Relaxed structures: MgCdSn2O6

In MgCdSn2O6 at 10 GPa, every Mg atom was replaced by Cu or Zn. Each began in the structure of MgCdSn2O6, and the atoms and the lattice relaxed at 10 GPa within its symmetry.

CuCdSn2O6 (R3), at 10 GPa, spin-polarized, relaxed in PBEsol (VASP):
{"group": "R3", "cell": {"a": 5.348, "c": 13.771}, "sites": [["Cd", "3a", 0, 0, 0.3745], ["Cu", "3a", 0, 0, 0.6415], ["O", "9b", 0.0074, 0.3144, 0.245], ["O", "9b", 0.0287, 0.6256, 0.4147], ["Sn", "3a", 0, 0, 0.1511], ["Sn", "3a", 0, 0, 0.8538]]}

ZnCdSn2O6 (R3), at 10 GPa, relaxed in PBEsol (VASP):
{"group": "R3", "cell": {"a": 5.35, "c": 13.892}, "sites": [["Cd", "3a", 0, 0, 0.6264], ["O", "9b", 0.025, 0.3569, 0.4208], ["O", "9b", 0.0669, 0.7065, 0.9171], ["Sn", "3a", 0, 0, 0.1479], ["Sn", "3a", 0, 0, 0.8484], ["Zn", "3a", 0, 0, 0.3637]]}
